Relaxed structures: MgZn2WO6

One point defect at a time was put into MgZn2WO6: O vacancy (4-fold site); W vacancy; H interstitial. The perfect cell has 40 atoms. Its lattice was held, and the atoms relaxed.

MgZn2WO6 (R3), relaxed in r2SCAN+D3(BJ)-ATM:
{"group": "R3", "cell": {"a": 5.155, "c": 13.784}, "sites": [["Mg", "3a", 0, 0, 0.0013], ["O", "9b", 0.0106, 0.3706, 0.239], ["O", "9b", 0.05, 0.685, 0.075], ["W", "3a", 0, 0, 0.504], ["Zn", "3a", 0, 0, 0.2922], ["Zn", "3a", 0, 0, 0.7571]]}

A neutral O vacancy (4-fold site) in MgZn2WO6 (R3), 40-atom cell, relaxed in r2SCAN:
39
Lattice="-5.1656 -2.9824 4.6054 5.1656 -2.9824 4.6054 0 5.9647 4.6054" pbc="T T T"
W 0.042 2.916 2.352
O -1.014 -1.632 3.296
O -0.911 1.631 3.295
O 1.84 -0.077 3.386
Zn -0.078 -0.035 4.11
Mg -5.13 -2.972 4.637
Mg 2.557 1.482 4.665
O 3.406 -3.229 5.602
O 3.668 0.059 5.632
O 0.714 1.224 5.634
O -1.891 3.112 5.616
O -1.797 -3.148 5.678
O 0.678 -1.394 5.686
O -4.375 -1.33 5.658
Zn -2.32 -1.139 5.699
O 1.058 4.565 5.653
Zn 2.595 -1.507 5.751
Zn 0.006 2.991 5.973
W -2.589 -4.379 6.951
W 0.025 -0.055 7.013
O -0.786 1.396 7.815
O 4.512 1.449 7.846
O -0.997 -4.59 7.917
O 1.907 -3.056 7.908
O 1.643 -0.092 7.878
O -3.492 3.122 7.888
O 1.653 3.157 7.872
O -0.886 -1.323 7.968
O -3.578 -0.147 7.957
Zn 2.645 1.566 8.569
Zn 0.021 -3.004 8.673
Zn -2.619 1.465 8.668
Mg 2.545 -1.433 9.158
Mg -0.011 2.96 9.219
O 0.855 -1.728 10.245
O -1.92 0.158 10.25
O 1.036 1.539 10.249
Zn -0.047 -0.059 10.614
W 2.547 1.458 11.518

A neutral O vacancy (4-fold site) in MgZn2WO6 (R3), 40-atom cell, relaxed in PBEsol:
39
Lattice="-5.1665 -2.9829 4.602 5.1665 -2.9829 4.602 0 5.9657 4.602" pbc="T T T"
W 0.04 2.916 2.35
O -1.016 -1.63 3.301
O -0.91 1.634 3.302
O 1.824 -0.081 3.392
Zn -0.095 -0.034 4.114
Mg -5.126 -2.971 4.629
Mg 2.557 1.482 4.655
O 3.409 -3.23 5.604
O 3.664 0.058 5.63
O 0.716 1.226 5.633
O -1.894 3.113 5.61
O -1.8 -3.145 5.68
Zn 2.598 -1.51 5.674
O 0.681 -1.395 5.69
O -4.371 -1.328 5.658
Zn -2.315 -1.132 5.675
O 1.055 4.559 5.655
Zn 0 2.99 5.921
W -2.591 -4.379 6.948
W 0.04 -0.058 7.01
O -0.791 1.388 7.809
O 4.512 1.45 7.844
O -0.999 -4.582 7.925
O 1.904 -3.061 7.916
O 1.64 -0.077 7.894
O -3.485 3.114 7.89
O 1.666 3.157 7.883
O -0.885 -1.327 7.961
O -3.576 -0.143 7.955
Zn 2.655 1.568 8.573
Zn 0.022 -3.002 8.67
Zn -2.615 1.462 8.662
Mg 2.549 -1.443 9.156
Mg -0.014 2.958 9.201
O 0.851 -1.726 10.238
O -1.92 0.158 10.246
O 1.031 1.542 10.251
Zn -0.047 -0.058 10.578
W 2.544 1.459 11.516

A neutral O vacancy (4-fold site) in MgZn2WO6 (R3), 40-atom cell, relaxed in r2SCAN+D3(BJ)-ATM:
39
Lattice="-5.1548 -2.9761 4.5946 5.1548 -2.9761 4.5946 0 5.9522 4.5946" pbc="T T T"
W 0.043 2.908 2.345
O -1.009 -1.632 3.287
O -0.911 1.624 3.286
O 1.835 -0.075 3.381
Zn -0.078 -0.037 4.099
Mg -5.12 -2.965 4.623
Mg 2.55 1.479 4.653
O 3.4 -3.221 5.588
O -4.363 -1.33 5.644
O 3.661 0.06 5.619
O 0.714 1.223 5.621
O -1.886 3.104 5.601
O 1.054 4.559 5.64
O -1.791 -3.137 5.665
Zn 2.588 -1.503 5.748
O 0.675 -1.396 5.673
Zn -2.314 -1.133 5.686
Zn 0.009 2.986 5.978
W -2.584 -4.367 6.932
W 0.022 -0.054 6.995
O -0.786 1.399 7.796
O 4.503 1.45 7.826
O -0.992 -4.582 7.898
O 1.904 -3.047 7.889
O -3.568 -0.148 7.939
O 1.643 -0.096 7.856
O -3.488 3.115 7.868
O 1.644 3.148 7.851
O -0.891 -1.32 7.951
Zn 2.638 1.561 8.542
Zn 0.021 -2.996 8.648
Zn -2.615 1.463 8.645
Mg 2.542 -1.432 9.136
Mg -0.011 2.953 9.195
O 0.857 -1.725 10.22
O -1.916 0.158 10.226
O 1.032 1.535 10.223
Zn -0.047 -0.062 10.601
W 2.542 1.455 11.487

A neutral W vacancy in MgZn2WO6 (R3), 40-atom cell, spin-polarized, relaxed in r2SCAN:
{"group": "R3", "cell": {"a": 10.331, "c": 13.816}, "sites": [["Mg", "3a", 0, 0, 0.0063], ["Mg", "9b", 0.1654, 0.8187, 0.3344], ["O", "9b", 0.0024, 0.6499, 0.4128], ["O", "9b", 0.0035, 0.3155, 0.2328], ["O", "9b", 0.0089, 0.1668, 0.3916], ["O", "9b", 0.0201, 0.1893, 0.7373], ["O", "9b", 0.0244, 0.8546, 0.904], ["O", "9b", 0.1501, 0.672, 0.2277], ["O", "9b", 0.1564, 0.6744, 0.9056], ["O", "9b", 0.1694, 0.4805, 0.7394], ["W", "9b", 0.1656, 0.8301, 0.8355], ["Zn", "3a", 0, 0, 0.3097], ["Zn", "3a", 0, 0, 0.7751], ["Zn", "9b", 0.162, 0.3403, 0.623], ["Zn", "9b", 0.1687, 0.3439, 0.1198]]}

A neutral W vacancy in MgZn2WO6 (R3), 40-atom cell, spin-polarized, relaxed in PBEsol:
{"group": "R3", "cell": {"a": 10.333, "c": 13.806}, "sites": [["Mg", "3a", 0, 0, 0.0064], ["Mg", "9b", 0.1673, 0.8207, 0.3332], ["O", "9b", 0.0053, 0.3237, 0.2319], ["O", "9b", 0.0199, 0.1705, 0.3977], ["O", "9b", 0.0213, 0.1892, 0.7358], ["O", "9b", 0.0259, 0.8555, 0.9015], ["O", "9b", 0.0272, 0.6909, 0.7405], ["O", "9b", 0.1423, 0.6756, 0.2256], ["O", "9b", 0.1609, 0.4794, 0.739], ["O", "9b", 0.165, 0.6811, 0.9075], ["W", "9b", 0.165, 0.3385, 0.8381], ["Zn", "3a", 0, 0, 0.3265], ["Zn", "3a", 0, 0, 0.7732], ["Zn", "9b", 0.1671, 0.3369, 0.6245], ["Zn", "9b", 0.1771, 0.816, 0.1169]]}

A neutral W vacancy in MgZn2WO6 (R3), 40-atom cell, spin-polarized, relaxed in r2SCAN+D3(BJ)-ATM:
{"group": "R3", "cell": {"a": 10.31, "c": 13.784}, "sites": [["Mg", "3a", 0, 0, 0.0063], ["Mg", "9b", 0.1657, 0.8185, 0.334], ["O", "9b", 0.0025, 0.6498, 0.4124], ["O", "9b", 0.0037, 0.3158, 0.2333], ["O", "9b", 0.0099, 0.1673, 0.3921], ["O", "9b", 0.0201, 0.1893, 0.7373], ["O", "9b", 0.0241, 0.8545, 0.9041], ["O", "9b", 0.1513, 0.6719, 0.227], ["O", "9b", 0.156, 0.674, 0.9056], ["O", "9b", 0.1691, 0.4808, 0.7396], ["W", "9b", 0.1663, 0.8305, 0.8355], ["Zn", "3a", 0, 0, 0.3101], ["Zn", "3a", 0, 0, 0.7762], ["Zn", "9b", 0.1626, 0.3402, 0.6228], ["Zn", "9b", 0.1696, 0.3447, 0.1198]]}

A neutral H interstitial in MgZn2WO6 (R3), 40-atom cell, spin-polarized, relaxed in r2SCAN:
41
Lattice="-5.1656 -2.9824 4.6054 5.1656 -2.9824 4.6054 0 5.9647 4.6054" pbc="T T T"
Mg -0.003 -0.003 0.054
W -0.096 2.999 2.445
O 1.888 -0.054 3.293
O -1.023 -1.547 3.365
O -0.887 1.62 3.366
Zn 0.068 -0.019 4.008
Mg 2.554 1.548 4.623
Mg -0.064 -2.971 4.662
O 1.003 4.469 5.622
O 3.381 -3.234 5.654
Zn 2.598 -1.489 5.738
O 0.694 -1.377 5.665
O -4.534 -1.336 5.705
O 3.639 0.129 5.71
O 0.821 1.245 5.664
O -1.735 -3.148 5.795
O -1.64 0.139 5.813
Zn -2.651 -1.477 5.859
O -1.916 3.017 5.852
Zn -0.008 2.917 6.384
W 0.06 -0.032 6.944
W -2.405 -4.461 6.968
W 2.515 -4.441 7
Zn -2.548 1.508 7.334
O 1.62 3.234 7.904
O 1.859 -3.004 7.964
O -3.611 -0.055 7.994
O 1.667 -0.103 8.008
O 4.405 1.42 8.009
O -0.66 1.533 7.951
O -3.51 3.196 7.992
O -0.969 -4.566 8.063
O -0.821 -1.23 8.133
Zn 2.496 1.58 8.626
Zn 0.033 -2.943 8.76
Mg 2.619 -1.466 9.166
H -3.831 1.016 9.434
Zn 0.001 -0.02 9.991
O 1.049 1.58 10.28
O 0.903 -1.678 10.391
O -1.889 0.127 10.395

A neutral H interstitial in MgZn2WO6 (R3), 40-atom cell, spin-polarized, relaxed in PBEsol:
41
Lattice="-5.1665 -2.9829 4.602 5.1665 -2.9829 4.602 0 5.9657 4.602" pbc="T T T"
Mg 0.007 -0.005 0.05
W -2.631 -1.445 2.402
O 1.869 -0.061 3.29
O -1.02 -1.539 3.395
O -0.911 1.623 3.359
Zn 0.053 0.018 4.01
Mg -0.06 -2.972 4.648
O 1.019 4.452 5.599
O 3.388 -3.227 5.655
Zn 2.602 -1.486 5.677
O 0.683 -1.376 5.703
O -4.524 -1.333 5.71
O 3.631 0.127 5.694
O 0.827 1.234 5.661
O -1.739 -3.151 5.778
Zn -2.643 -1.477 5.824
O -1.608 0.125 5.814
O -1.909 3.004 5.86
Zn -0.002 2.909 6.334
W -2.426 -4.459 6.953
W 0.065 -0.04 6.962
W 5.072 0.022 7.036
Zn -2.563 1.526 7.34
O -0.65 1.501 7.928
O 1.603 3.226 7.897
O 1.853 -2.992 7.967
O 1.636 -0.078 7.998
O -3.607 -0.029 8.02
O 4.393 1.426 8.006
O -3.521 3.2 7.983
O -0.984 -4.57 8.06
O -0.831 -1.267 8.084
Zn 2.508 1.602 8.634
Zn 0.029 -2.957 8.753
Mg 2.619 -1.466 9.162
Mg -2.607 -1.432 9.213
H -3.825 0.978 9.386
Zn 0.012 -0.008 10.114
O 1.063 1.589 10.259
O 0.913 -1.672 10.381
O -1.88 0.117 10.386

A neutral H interstitial in MgZn2WO6 (R3), 40-atom cell, spin-polarized, relaxed in r2SCAN+D3(BJ)-ATM:
41
Lattice="-5.1548 -2.9761 4.5946 5.1548 -2.9761 4.5946 0 5.9522 4.5946" pbc="T T T"
Mg -0.003 -0.003 0.054
O 1.884 -0.049 3.282
O -1.017 -1.546 3.359
O -0.89 1.616 3.357
Zn 0.067 -0.017 3.996
Mg -0.062 -2.964 4.65
Mg 2.547 1.543 4.609
O 3.377 -3.226 5.643
O 0.818 1.244 5.648
O 1.002 4.461 5.607
Zn 2.594 -1.486 5.738
O 0.694 -1.377 5.652
O -4.526 -1.333 5.691
O 3.628 0.133 5.696
O -1.728 -3.143 5.779
O -1.639 0.138 5.799
O -1.911 3.01 5.836
Zn -2.647 -1.478 5.851
Zn -0.007 2.913 6.371
W -2.399 -4.454 6.95
W 0.059 -0.032 6.925
W 2.51 -4.432 6.984
W 5.058 0.019 7.033
Zn -2.543 1.505 7.321
O 1.856 -2.993 7.945
O -0.659 1.528 7.938
O 1.614 3.226 7.887
O -0.964 -4.559 8.043
O -3.602 -0.056 7.978
O 1.666 -0.104 7.987
O 4.396 1.423 7.993
O -3.502 3.188 7.978
O -0.823 -1.232 8.111
Zn 2.492 1.577 8.606
Zn 0.032 -2.938 8.737
Mg 2.613 -1.463 9.146
H -3.824 1.012 9.409
Zn -0.001 -0.018 9.957
O 1.046 1.579 10.256
O 0.902 -1.673 10.367
O -1.887 0.121 10.369
